Relaxed structures: Mg3SSe2

In Mg3SSe2, every Mg atom was replaced by Ca, Sr or Ba. Each began in the structure of Mg3SSe2, and the atoms and the lattice relaxed within its symmetry.

Mg3SSe2 (Immm), relaxed in r2SCAN (our DFT code):
{"group": "Immm", "cell": {"a": 3.803, "b": 5.389, "c": 11.427}, "sites": [["Mg", "2a", 0, 0, 0], ["Mg", "4i", 0, 0, 0.3417], ["S", "2d", 0, 0.5, 0], ["Se", "4j", 0, 0.5, 0.3328]]}

Mg3SSe2 (Immm), relaxed in LDA (GPAW):
{"group": "Immm", "cell": {"a": 3.748, "b": 5.31, "c": 11.26}, "sites": [["Mg", "2a", 0, 0, 0], ["Mg", "4i", 0, 0, 0.342], ["S", "2d", 0, 0.5, 0], ["Se", "4j", 0, 0.5, 0.3323]]}

Mg3SSe2 (Immm), relaxed in r2SCAN-L (VASP):
{"group": "Immm", "cell": {"a": 3.783, "b": 5.36, "c": 11.37}, "sites": [["Mg", "2a", 0, 0, 0], ["Mg", "4i", 0, 0, 0.3422], ["S", "2d", 0, 0.5, 0], ["Se", "4j", 0, 0.5, 0.3327]]}

Ca3SSe2 (Immm), relaxed in PBEsol (our DFT code):
{"group": "Immm", "cell": {"a": 4.09, "b": 5.797, "c": 12.288}, "sites": [["Ca", "2a", 0, 0, 0], ["Ca", "4i", 0, 0, 0.3397], ["S", "2d", 0, 0.5, 0], ["Se", "4j", 0, 0.5, 0.3322]]}

Ca3SSe2 (Immm), relaxed in r2SCAN-L (VASP):
{"group": "Immm", "cell": {"a": 4.118, "b": 5.836, "c": 12.373}, "sites": [["Ca", "2a", 0, 0, 0], ["Ca", "4i", 0, 0, 0.3397], ["S", "2d", 0, 0.5, 0], ["Se", "4j", 0, 0.5, 0.3323]]}

Sr3SSe2 (Immm), relaxed in r2SCAN (our DFT code):
{"group": "Immm", "cell": {"a": 4.378, "b": 6.203, "c": 13.15}, "sites": [["S", "2d", 0, 0.5, 0], ["Se", "4j", 0, 0.5, 0.3324], ["Sr", "2a", 0, 0, 0], ["Sr", "4i", 0, 0, 0.3389]]}

Sr3SSe2 (Immm), relaxed in r2SCAN-L (VASP):
{"group": "Immm", "cell": {"a": 4.365, "b": 6.186, "c": 13.113}, "sites": [["S", "2d", 0, 0.5, 0], ["Se", "4j", 0, 0.5, 0.3324], ["Sr", "2a", 0, 0, 0], ["Sr", "4i", 0, 0, 0.3391]]}

Ba3SSe2 (Immm), relaxed in r2SCAN (our DFT code):
{"group": "Immm", "cell": {"a": 4.644, "b": 6.58, "c": 13.946}, "sites": [["Ba", "2a", 0, 0, 0], ["Ba", "4i", 0, 0, 0.3386], ["S", "2d", 0, 0.5, 0], ["Se", "4j", 0, 0.5, 0.3324]]}

Ba3SSe2 (Immm), relaxed in LDA (GPAW):
{"group": "Immm", "cell": {"a": 4.544, "b": 6.437, "c": 13.645}, "sites": [["Ba", "2a", 0, 0, 0], ["Ba", "4i", 0, 0, 0.3387], ["S", "2d", 0, 0.5, 0], ["Se", "4j", 0, 0.5, 0.3321]]}

Ba3SSe2 (Immm), relaxed in r2SCAN-L (VASP):
{"group": "Immm", "cell": {"a": 4.622, "b": 6.549, "c": 13.882}, "sites": [["Ba", "2a", 0, 0, 0], ["Ba", "4i", 0, 0, 0.3388], ["S", "2d", 0, 0.5, 0], ["Se", "4j", 0, 0.5, 0.3324]]}
